Relaxed structures: K2CuBr

In K2CuBr, every Br atom was replaced by Cl or I. Each began in the structure of K2CuBr, and the atoms and the lattice relaxed within its symmetry.

K2CuBr (Cmcm), relaxed in r2SCAN (our DFT code):
{"group": "Cmcm", "cell": {"a": 4.807, "b": 26.372, "c": 4.427}, "sites": [["Br", "4c", 0, 0.19, 0.25], ["Cu", "4c", 0, 0.4836, 0.25], ["K", "4c", 0, 0.0656, 0.25], ["K", "4c", 0, 0.3154, 0.25]]}

K2CuBr (Cmcm), relaxed in PBEsol (our DFT code):
{"group": "Cmcm", "cell": {"a": 4.754, "b": 26.212, "c": 4.389}, "sites": [["Br", "4c", 0, 0.1899, 0.25], ["Cu", "4c", 0, 0.4835, 0.25], ["K", "4c", 0, 0.0655, 0.25], ["K", "4c", 0, 0.3151, 0.25]]}

K2CuBr (Cmcm), relaxed in SG4 (VASP):
{"group": "Cmcm", "cell": {"a": 4.784, "b": 26.571, "c": 4.415}, "sites": [["Br", "4c", 0, 0.1898, 0.25], ["Cu", "4c", 0, 0.4836, 0.25], ["K", "4c", 0, 0.0657, 0.25], ["K", "4c", 0, 0.3147, 0.25]]}

K2CuBr (Cmcm), relaxed in r2SCAN+D3(BJ) (our DFT code):
{"group": "Cmcm", "cell": {"a": 4.773, "b": 25.848, "c": 4.38}, "sites": [["Br", "4c", 0, 0.1905, 0.25], ["Cu", "4c", 0, 0.4827, 0.25], ["K", "4c", 0, 0.0658, 0.25], ["K", "4c", 0, 0.3173, 0.25]]}

K2CuBr (Cmcm), relaxed in HSE06 (our DFT code):
{"group": "Cmcm", "cell": {"a": 4.811, "b": 26.973, "c": 4.538}, "sites": [["Br", "4c", 0, 0.1897, 0.25], ["Cu", "4c", 0, 0.4822, 0.25], ["K", "4c", 0, 0.0663, 0.25], ["K", "4c", 0, 0.3135, 0.25]]}

K2CuBr (Cmcm), relaxed in B3LYP (our DFT code):
{"group": "Cmcm", "cell": {"a": 4.879, "b": 27.393, "c": 4.573}, "sites": [["Br", "4c", 0, 0.1893, 0.25], ["Cu", "4c", 0, 0.4832, 0.25], ["K", "4c", 0, 0.0652, 0.25], ["K", "4c", 0, 0.3126, 0.25]]}

K2CuBr (Cmcm), relaxed in LDA (CP2K):
{"group": "Cmcm", "cell": {"a": 4.637, "b": 25.388, "c": 4.322}, "sites": [["Br", "4c", 0, 0.1905, 0.25], ["Cu", "4c", 0, 0.482, 0.25], ["K", "4c", 0, 0.0654, 0.25], ["K", "4c", 0, 0.3165, 0.25]]}

K2CuCl (Cmcm), relaxed in PBEsol (our DFT code):
{"group": "Cmcm", "cell": {"a": 4.57, "b": 25.592, "c": 4.31}, "sites": [["Cl", "4c", 0, 0.191, 0.25], ["Cu", "4c", 0, 0.4819, 0.25], ["K", "4c", 0, 0.069, 0.25], ["K", "4c", 0, 0.3123, 0.25]]}

K2CuCl (Cmcm), relaxed in HSE06 (our DFT code):
{"group": "Cmcm", "cell": {"a": 4.626, "b": 26.221, "c": 4.448}, "sites": [["Cl", "4c", 0, 0.1911, 0.25], ["Cu", "4c", 0, 0.4801, 0.25], ["K", "4c", 0, 0.07, 0.25], ["K", "4c", 0, 0.3112, 0.25]]}

K2CuCl (Cmcm), relaxed in LDA (CP2K):
{"group": "Cmcm", "cell": {"a": 4.446, "b": 24.857, "c": 4.237}, "sites": [["Cl", "4c", 0, 0.1912, 0.25], ["Cu", "4c", 0, 0.4801, 0.25], ["K", "4c", 0, 0.0691, 0.25], ["K", "4c", 0, 0.3132, 0.25]]}

K2CuI (Cmcm), relaxed in PBEsol (our DFT code):
{"group": "Cmcm", "cell": {"a": 5.028, "b": 26.845, "c": 4.527}, "sites": [["Cu", "4c", 0, 0.4857, 0.25], ["I", "4c", 0, 0.1898, 0.25], ["K", "4c", 0, 0.061, 0.25], ["K", "4c", 0, 0.3219, 0.25]]}

K2CuI (Cmcm), relaxed in SG4 (VASP):
{"group": "Cmcm", "cell": {"a": 5.065, "b": 27.255, "c": 4.545}, "sites": [["Cu", "4c", 0, 0.4858, 0.25], ["I", "4c", 0, 0.1896, 0.25], ["K", "4c", 0, 0.0613, 0.25], ["K", "4c", 0, 0.321, 0.25]]}

K2CuI (Cmcm), relaxed in r2SCAN+D3(BJ) (our DFT code):
{"group": "Cmcm", "cell": {"a": 5.05, "b": 26.46, "c": 4.529}, "sites": [["Cu", "4c", 0, 0.4849, 0.25], ["I", "4c", 0, 0.1902, 0.25], ["K", "4c", 0, 0.0611, 0.25], ["K", "4c", 0, 0.3248, 0.25]]}

K2CuI (Cmcm), relaxed in HSE06 (our DFT code):
{"group": "Cmcm", "cell": {"a": 5.083, "b": 27.905, "c": 4.709}, "sites": [["Cu", "4c", 0, 0.4849, 0.25], ["I", "4c", 0, 0.1884, 0.25], ["K", "4c", 0, 0.0613, 0.25], ["K", "4c", 0, 0.3181, 0.25]]}

K2CuI (Cmcm), relaxed in B3LYP (our DFT code):
{"group": "Cmcm", "cell": {"a": 5.165, "b": 28.537, "c": 4.743}, "sites": [["Cu", "4c", 0, 0.4856, 0.25], ["I", "4c", 0, 0.1873, 0.25], ["K", "4c", 0, 0.0599, 0.25], ["K", "4c", 0, 0.3163, 0.25]]}

K2CuI (Cmcm), relaxed in LDA (CP2K):
{"group": "Cmcm", "cell": {"a": 4.895, "b": 25.903, "c": 4.467}, "sites": [["Cu", "4c", 0, 0.4844, 0.25], ["I", "4c", 0, 0.191, 0.25], ["K", "4c", 0, 0.0611, 0.25], ["K", "4c", 0, 0.3244, 0.25]]}

K2CuCl (Cmcm), held on the lattice of K2CuBr, relaxed in r2SCAN (our DFT code) (doubtful: a control may not isolate what it is meant to, or may not be quite as described):
{"group": "Cmcm", "cell": {"a": 4.798, "b": 26.238, "c": 4.504}, "sites": [["Cl", "4c", 0, 0.1908, 0.25], ["Cu", "4c", 0, 0.4844, 0.25], ["K", "4c", 0, 0.0682, 0.25], ["K", "4c", 0, 0.3109, 0.25]]}

K2CuCl (Cmcm), held on the lattice of K2CuBr, relaxed in PBEsol (our DFT code) (doubtful: a control may not isolate what it is meant to, or may not be quite as described):
{"group": "Cmcm", "cell": {"a": 4.74, "b": 26.097, "c": 4.483}, "sites": [["Cl", "4c", 0, 0.1907, 0.25], ["Cu", "4c", 0, 0.4846, 0.25], ["K", "4c", 0, 0.068, 0.25], ["K", "4c", 0, 0.3104, 0.25]]}

K2CuCl (Cmcm), held on the lattice of K2CuBr, relaxed in HSE06 (our DFT code) (doubtful: a control may not isolate what it is meant to, or may not be quite as described):
{"group": "Cmcm", "cell": {"a": 4.814, "b": 26.801, "c": 4.624}, "sites": [["Cl", "4c", 0, 0.1912, 0.25], ["Cu", "4c", 0, 0.4831, 0.25], ["K", "4c", 0, 0.0691, 0.25], ["K", "4c", 0, 0.3092, 0.25]]}

K2CuCl (Cmcm), held on the lattice of K2CuBr, relaxed in LDA (CP2K) (doubtful: a control may not isolate what it is meant to, or may not be quite as described):
{"group": "Cmcm", "cell": {"a": 4.61, "b": 25.307, "c": 4.411}, "sites": [["Cl", "4c", 0, 0.1907, 0.25], ["Cu", "4c", 0, 0.4832, 0.25], ["K", "4c", 0, 0.0682, 0.25], ["K", "4c", 0, 0.3114, 0.25]]}
